Ta5Cr (Cmmm)

The starting structure is a calculated one from the Alexandria database (agm001194934).

How was it computed?
The geometry is from r2SCAN (our DFT code, 500 eV cutoff) under symmetry constraints. Single-point runs followed with the hybrid HSE06 (our DFT code) and the hybrid HISS+SOC (our DFT code). Values from PBEsol (our DFT code) follow a separate relaxation.

Computing times, on virtual CPUs of a shared AMD EPYC server
Method | k-points | One run
r2SCAN (our DFT code) | 9×9×12 | 84 s on 1 CPU
r2SCAN (VASP) | 9×9×12 | not given
PBEsol (our DFT code) | 9×9×12 | 53 s on 1 CPU
r2SCAN+rVV10 (our DFT code) | 9×9×12 | 52 s on 1 CPU
HSE06 (our DFT code) | 9×9×11 | 62 s on 12 CPUs
HISS+SOC (our DFT code) | 9×9×11 | 5.4 min on 16 CPUs
One run is the wall time to compute the 6-atom cell from scratch, at fixed geometry with those k-points, plus any analysis of its bands, orbitals and charges, which differs between methods.

The properties listed below are for a state with no moment on Cr. HSE06 tends to make a metal's bands too wide and its moments too large, so a GGA is often nearer to measurement. HISS+SOC tends to make a metal's bands too wide and its moments too large, so a GGA is often nearer to measurement. HISS is a doubly range-separated hybrid on PBE, with exact exchange only at middle range. The density of states is a broadened average over interpolated bands, and can be 20% or more from the value at the Fermi level itself. The k-mesh alone can make changes of about 3% in the density of states, so its trend here is hardly resolved.

Where are the atoms?
The crystal is orthorhombic (Cmmm). Its primitive cell in POSCAR format:
Ta5Cr
1.0
2.3064 -6.8521 0
2.3064 6.8521 0
0 0 3.2249
Cr Ta
1 5
Direct
0.5 0.5 0.5
0 0 0
0.6541 0.3459 0
0.3459 0.6541 0
0.83 0.17 0.5
0.17 0.83 0.5

What is known of its stability?
At 0 K, PBEsol finds no imaginary vibration at the zone centre. In r2SCAN it is unstable against its elements.

What does the calculation predict?
Property | Method and value
Formation energy (eV/atom) | r2SCAN gives 0.090, PBEsol gives 0.050
Volume per atom (Å³) | r2SCAN gives 16.99, PBEsol gives 16.62
Bulk modulus (GPa) | PBEsol gives 212
Density of states at E_F (states/eV per atom) | r2SCAN gives 1.13, HSE06 gives 0.92, PBEsol gives 1.19, HISS+SOC gives 0.86
Shear modulus (GPa) | PBEsol gives 55
Debye temperature from elasticity (K) | PBEsol gives 246
Highest phonon at Γ (cm⁻¹) | PBEsol gives 224

It has no band gap in r2SCAN, and the states at the Fermi level are mainly Ta d. It has none in HSE06 or HISS+SOC either. The machine-learned potential SevenNet-l3i5 disagrees on the shear modulus, giving 37 GPa.